Relaxed structures: HfTiAg

In HfTiAg, every Ag atom was replaced by Li, Zn or Hg. Each began in the structure of HfTiAg, and the atoms and the lattice relaxed within its symmetry.

HfTiAg (P4/nmm), relaxed in MS-PBEl (VASP):
{"group": "P4/nmm", "origin": 2, "cell": {"a": 3.48, "c": 9.218}, "sites": [["Ag", "2c", 0.25, 0.25, 0.0815], ["Hf", "2c", 0.25, 0.25, 0.7513], ["Ti", "2c", 0.25, 0.25, 0.4345]]}

HfTiLi (P4/nmm), relaxed in PBEsol (our DFT code):
{"group": "P4/nmm", "origin": 2, "cell": {"a": 3.357, "c": 10.07}, "sites": [["Hf", "2c", 0.25, 0.25, 0.7259], ["Li", "2c", 0.25, 0.25, 0.0729], ["Ti", "2c", 0.25, 0.25, 0.4387]]}

HfTiLi (P4/nmm), relaxed in optB88-vdW (VASP):
{"group": "P4/nmm", "origin": 2, "cell": {"a": 3.393, "c": 9.97}, "sites": [["Hf", "2c", 0.25, 0.25, 0.7288], ["Li", "2c", 0.25, 0.25, 0.0717], ["Ti", "2c", 0.25, 0.25, 0.4377]]}

HfTiLi (P4/nmm), relaxed in MS-PBEl (VASP):
{"group": "P4/nmm", "origin": 2, "cell": {"a": 3.397, "c": 10.228}, "sites": [["Hf", "2c", 0.25, 0.25, 0.7225], ["Li", "2c", 0.25, 0.25, 0.0773], ["Ti", "2c", 0.25, 0.25, 0.439]]}

HfTiLi (P4/nmm), relaxed in HSE06 (our DFT code):
{"group": "P4/nmm", "origin": 2, "cell": {"a": 3.364, "c": 10.838}, "sites": [["Hf", "2c", 0.25, 0.25, 0.7136], ["Li", "2c", 0.25, 0.25, 0.0766], ["Ti", "2c", 0.25, 0.25, 0.4455]]}

HfTiZn (P4/nmm), relaxed in PBEsol (our DFT code):
{"group": "P4/nmm", "origin": 2, "cell": {"a": 3.411, "c": 8.998}, "sites": [["Hf", "2c", 0.25, 0.25, 0.7494], ["Ti", "2c", 0.25, 0.25, 0.4301], ["Zn", "2c", 0.25, 0.25, 0.0728]]}

HfTiZn (P4/nmm), relaxed in optB88-vdW (VASP):
{"group": "P4/nmm", "origin": 2, "cell": {"a": 3.464, "c": 9.008}, "sites": [["Hf", "2c", 0.25, 0.25, 0.749], ["Ti", "2c", 0.25, 0.25, 0.4296], ["Zn", "2c", 0.25, 0.25, 0.0756]]}

HfTiZn (P4/nmm), relaxed in MS-PBEl (VASP):
{"group": "P4/nmm", "origin": 2, "cell": {"a": 3.457, "c": 9.03}, "sites": [["Hf", "2c", 0.25, 0.25, 0.7506], ["Ti", "2c", 0.25, 0.25, 0.4292], ["Zn", "2c", 0.25, 0.25, 0.0751]]}

HfTiZn (P4/nmm), relaxed in HSE06 (our DFT code) (doubtful: it relaxed to a cell whose proportions differ from the given one's by over 8%):
{"group": "P4/nmm", "origin": 2, "cell": {"a": 3.362, "c": 9.751}, "sites": [["Hf", "2c", 0.25, 0.25, 0.7397], ["Ti", "2c", 0.25, 0.25, 0.4409], ["Zn", "2c", 0.25, 0.25, 0.0666]]}

HfTiHg (P4/nmm), relaxed in PBEsol (our DFT code):
{"group": "P4/nmm", "origin": 2, "cell": {"a": 3.499, "c": 9.474}, "sites": [["Hf", "2c", 0.25, 0.25, 0.7354], ["Hg", "2c", 0.25, 0.25, 0.0878], ["Ti", "2c", 0.25, 0.25, 0.4345]]}

HfTiHg (P4/nmm), relaxed in optB88-vdW (VASP):
{"group": "P4/nmm", "origin": 2, "cell": {"a": 3.492, "c": 9.917}, "sites": [["Hf", "2c", 0.25, 0.25, 0.7275], ["Hg", "2c", 0.25, 0.25, 0.0925], ["Ti", "2c", 0.25, 0.25, 0.4386]]}

HfTiHg (P4/nmm), relaxed in MS-PBEl (VASP):
{"group": "P4/nmm", "origin": 2, "cell": {"a": 3.55, "c": 9.421}, "sites": [["Hf", "2c", 0.25, 0.25, 0.7387], ["Hg", "2c", 0.25, 0.25, 0.0881], ["Ti", "2c", 0.25, 0.25, 0.4332]]}

HfTiHg (P4/nmm), relaxed in HSE06 (our DFT code):
{"group": "P4/nmm", "origin": 2, "cell": {"a": 3.51, "c": 9.748}, "sites": [["Hf", "2c", 0.25, 0.25, 0.7336], ["Hg", "2c", 0.25, 0.25, 0.0874], ["Ti", "2c", 0.25, 0.25, 0.4388]]}

HfTiHg (P4/nmm), held on the lattice of HfTiAg, relaxed in r2SCAN (our DFT code):
{"group": "P4/nmm", "origin": 2, "cell": {"a": 3.473, "c": 9.281}, "sites": [["Hf", "2c", 0.25, 0.25, 0.7386], ["Hg", "2c", 0.25, 0.25, 0.087], ["Ti", "2c", 0.25, 0.25, 0.4339]]}

HfTiHg (P4/nmm), held on the lattice of HfTiAg, relaxed in PBEsol (our DFT code):
{"group": "P4/nmm", "origin": 2, "cell": {"a": 3.441, "c": 9.191}, "sites": [["Hf", "2c", 0.25, 0.25, 0.737], ["Hg", "2c", 0.25, 0.25, 0.0867], ["Ti", "2c", 0.25, 0.25, 0.4328]]}

HfTiHg (P4/nmm), held on the lattice of HfTiAg, relaxed in optB88-vdW (VASP):
{"group": "P4/nmm", "origin": 2, "cell": {"a": 3.475, "c": 9.274}, "sites": [["Hf", "2c", 0.25, 0.25, 0.7348], ["Hg", "2c", 0.25, 0.25, 0.0895], ["Ti", "2c", 0.25, 0.25, 0.4336]]}

HfTiHg (P4/nmm), held on the lattice of HfTiAg, relaxed in MS-PBEl (VASP):
{"group": "P4/nmm", "origin": 2, "cell": {"a": 3.479, "c": 9.219}, "sites": [["Hf", "2c", 0.25, 0.25, 0.7392], ["Hg", "2c", 0.25, 0.25, 0.0871], ["Ti", "2c", 0.25, 0.25, 0.4324]]}

HfTiHg (P4/nmm), held on the lattice of HfTiAg, relaxed in HSE06 (our DFT code):
{"group": "P4/nmm", "origin": 2, "cell": {"a": 3.468, "c": 9.388}, "sites": [["Hf", "2c", 0.25, 0.25, 0.7372], ["Hg", "2c", 0.25, 0.25, 0.0859], ["Ti", "2c", 0.25, 0.25, 0.4363]]}
